Relaxed structures: MgVRu2

In MgVRu2, every V atom was replaced by Ti, Mo or W. Each began in the structure of MgVRu2, and the atoms and the lattice relaxed within its symmetry.

MgVRu2 (P4/mmm), relaxed in MS-PBEl (VASP):
{"group": "P4/mmm", "cell": {"a": 3.005, "c": 6.279}, "sites": [["Mg", "1a", 0, 0, 0], ["Ru", "2h", 0.5, 0.5, 0.2744], ["V", "1b", 0, 0, 0.5]]}

MgTiRu2 (P4/mmm), relaxed in PBEsol (our DFT code):
{"group": "P4/mmm", "cell": {"a": 3.056, "c": 6.193}, "sites": [["Mg", "1a", 0, 0, 0], ["Ru", "2h", 0.5, 0.5, 0.2664], ["Ti", "1b", 0, 0, 0.5]]}

MgTiRu2 (P4/mmm), relaxed in MS-PBEl (VASP):
{"group": "P4/mmm", "cell": {"a": 3.084, "c": 6.225}, "sites": [["Mg", "1a", 0, 0, 0], ["Ru", "2h", 0.5, 0.5, 0.2656], ["Ti", "1b", 0, 0, 0.5]]}

MgMoRu2 (P4/mmm), relaxed in PBEsol (our DFT code):
{"group": "P4/mmm", "cell": {"a": 3.055, "c": 6.257}, "sites": [["Mg", "1a", 0, 0, 0], ["Mo", "1b", 0, 0, 0.5], ["Ru", "2h", 0.5, 0.5, 0.2641]]}

MgMoRu2 (P4/mmm), relaxed in MS-PBEl (VASP):
{"group": "P4/mmm", "cell": {"a": 3.076, "c": 6.293}, "sites": [["Mg", "1a", 0, 0, 0], ["Mo", "1b", 0, 0, 0.5], ["Ru", "2h", 0.5, 0.5, 0.266]]}

MgWRu2 (P4/mmm), relaxed in PBEsol (our DFT code):
{"group": "P4/mmm", "cell": {"a": 3.068, "c": 6.243}, "sites": [["Mg", "1a", 0, 0, 0], ["Ru", "2h", 0.5, 0.5, 0.264], ["W", "1b", 0, 0, 0.5]]}

MgWRu2 (P4/mmm), relaxed in MS-PBEl (VASP):
{"group": "P4/mmm", "cell": {"a": 3.085, "c": 6.282}, "sites": [["Mg", "1a", 0, 0, 0], ["Ru", "2h", 0.5, 0.5, 0.2662], ["W", "1b", 0, 0, 0.5]]}

MgTiRu2 (P4/mmm), held on the lattice of MgVRu2, relaxed in r2SCAN (our DFT code):
{"group": "P4/mmm", "cell": {"a": 2.997, "c": 6.269}, "sites": [["Mg", "1a", 0, 0, 0], ["Ru", "2h", 0.5, 0.5, 0.2655], ["Ti", "1b", 0, 0, 0.5]]}

MgTiRu2 (P4/mmm), held on the lattice of MgVRu2, relaxed in PBEsol (our DFT code):
{"group": "P4/mmm", "cell": {"a": 2.979, "c": 6.266}, "sites": [["Mg", "1a", 0, 0, 0], ["Ru", "2h", 0.5, 0.5, 0.2666], ["Ti", "1b", 0, 0, 0.5]]}

MgTiRu2 (P4/mmm), held on the lattice of MgVRu2, relaxed in MS-PBEl (VASP):
{"group": "P4/mmm", "cell": {"a": 3.005, "c": 6.279}, "sites": [["Mg", "1a", 0, 0, 0], ["Ru", "2h", 0.5, 0.5, 0.2656], ["Ti", "1b", 0, 0, 0.5]]}
